Relaxed structures: Al8PAs3Sb4

In Al8PAs3Sb4, every Al atom was replaced by Ga or In. Each began in the structure of Al8PAs3Sb4, and the atoms and the lattice relaxed within its symmetry.

Al8PAs3Sb4 (R3m), relaxed in r2SCAN:
{"group": "R3m", "cell": {"a": 4.173, "c": 81.977}, "sites": [["Al", "3a", 0, 0, 0.131], ["Al", "3a", 0, 0, 0.2468], ["Al", "3a", 0, 0, 0.3752], ["Al", "3a", 0, 0, 0.5036], ["Al", "3a", 0, 0, 0.6194], ["Al", "3a", 0, 0, 0.7531], ["Al", "3a", 0, 0, 0.8742], ["Al", "3a", 0, 0, 0.9973], ["As", "3a", 0, 0, 0.161], ["As", "3a", 0, 0, 0.2769], ["As", "3a", 0, 0, 0.9042], ["P", "3a", 0, 0, 0.5326], ["Sb", "3a", 0, 0, 0.0297], ["Sb", "3a", 0, 0, 0.4076], ["Sb", "3a", 0, 0, 0.6519], ["Sb", "3a", 0, 0, 0.7855]]}

Al8PAs3Sb4 (R3m), relaxed in PBEsol:
{"group": "R3m", "cell": {"a": 4.164, "c": 81.791}, "sites": [["Al", "3a", 0, 0, 0.0027], ["Al", "3a", 0, 0, 0.1259], ["Al", "3a", 0, 0, 0.2469], ["Al", "3a", 0, 0, 0.3807], ["Al", "3a", 0, 0, 0.4964], ["Al", "3a", 0, 0, 0.6248], ["Al", "3a", 0, 0, 0.7533], ["Al", "3a", 0, 0, 0.869], ["As", "3a", 0, 0, 0.0958], ["As", "3a", 0, 0, 0.7232], ["As", "3a", 0, 0, 0.8389], ["P", "3a", 0, 0, 0.4673], ["Sb", "3a", 0, 0, 0.2145], ["Sb", "3a", 0, 0, 0.3482], ["Sb", "3a", 0, 0, 0.5924], ["Sb", "3a", 0, 0, 0.9703]]}

Ga8PAs3Sb4 (R3m), relaxed in PBEsol:
{"group": "R3m", "cell": {"a": 4.149, "c": 81.232}, "sites": [["As", "3a", 0, 0, 0.0957], ["As", "3a", 0, 0, 0.7229], ["As", "3a", 0, 0, 0.8393], ["Ga", "3a", 0, 0, 0.0025], ["Ga", "3a", 0, 0, 0.126], ["Ga", "3a", 0, 0, 0.247], ["Ga", "3a", 0, 0, 0.3804], ["Ga", "3a", 0, 0, 0.4966], ["Ga", "3a", 0, 0, 0.6247], ["Ga", "3a", 0, 0, 0.7532], ["Ga", "3a", 0, 0, 0.8693], ["P", "3a", 0, 0, 0.4675], ["Sb", "3a", 0, 0, 0.2147], ["Sb", "3a", 0, 0, 0.3477], ["Sb", "3a", 0, 0, 0.5924], ["Sb", "3a", 0, 0, 0.9701]]}

In8PAs3Sb4 (R3m), relaxed in PBEsol:
{"group": "R3m", "cell": {"a": 4.44, "c": 87.072}, "sites": [["As", "3a", 0, 0, 0.0956], ["As", "3a", 0, 0, 0.7228], ["As", "3a", 0, 0, 0.8393], ["In", "3a", 0, 0, 0.0024], ["In", "3a", 0, 0, 0.126], ["In", "3a", 0, 0, 0.247], ["In", "3a", 0, 0, 0.3803], ["In", "3a", 0, 0, 0.4967], ["In", "3a", 0, 0, 0.6247], ["In", "3a", 0, 0, 0.7532], ["In", "3a", 0, 0, 0.8694], ["P", "3a", 0, 0, 0.4673], ["Sb", "3a", 0, 0, 0.2149], ["Sb", "3a", 0, 0, 0.3478], ["Sb", "3a", 0, 0, 0.5925], ["Sb", "3a", 0, 0, 0.9702]]}

Ga8PAs3Sb4 (R3m), held on the lattice of Al8PAs3Sb4, relaxed in r2SCAN:
{"group": "R3m", "cell": {"a": 4.173, "c": 81.978}, "sites": [["As", "3a", 0, 0, 0.0957], ["As", "3a", 0, 0, 0.7229], ["As", "3a", 0, 0, 0.8395], ["Ga", "3a", 0, 0, 0.0024], ["Ga", "3a", 0, 0, 0.1259], ["Ga", "3a", 0, 0, 0.247], ["Ga", "3a", 0, 0, 0.3802], ["Ga", "3a", 0, 0, 0.4966], ["Ga", "3a", 0, 0, 0.6247], ["Ga", "3a", 0, 0, 0.7531], ["Ga", "3a", 0, 0, 0.8694], ["P", "3a", 0, 0, 0.4676], ["Sb", "3a", 0, 0, 0.2147], ["Sb", "3a", 0, 0, 0.3476], ["Sb", "3a", 0, 0, 0.5924], ["Sb", "3a", 0, 0, 0.97]]}

Ga8PAs3Sb4 (R3m), held on the lattice of Al8PAs3Sb4, relaxed in PBEsol:
{"group": "R3m", "cell": {"a": 4.164, "c": 81.791}, "sites": [["As", "3a", 0, 0, 0.1607], ["As", "3a", 0, 0, 0.2771], ["As", "3a", 0, 0, 0.9042], ["Ga", "3a", 0, 0, 0.1307], ["Ga", "3a", 0, 0, 0.2468], ["Ga", "3a", 0, 0, 0.3753], ["Ga", "3a", 0, 0, 0.5034], ["Ga", "3a", 0, 0, 0.6196], ["Ga", "3a", 0, 0, 0.753], ["Ga", "3a", 0, 0, 0.874], ["Ga", "3a", 0, 0, 0.9975], ["P", "3a", 0, 0, 0.5324], ["Sb", "3a", 0, 0, 0.0299], ["Sb", "3a", 0, 0, 0.4076], ["Sb", "3a", 0, 0, 0.6523], ["Sb", "3a", 0, 0, 0.7853]]}
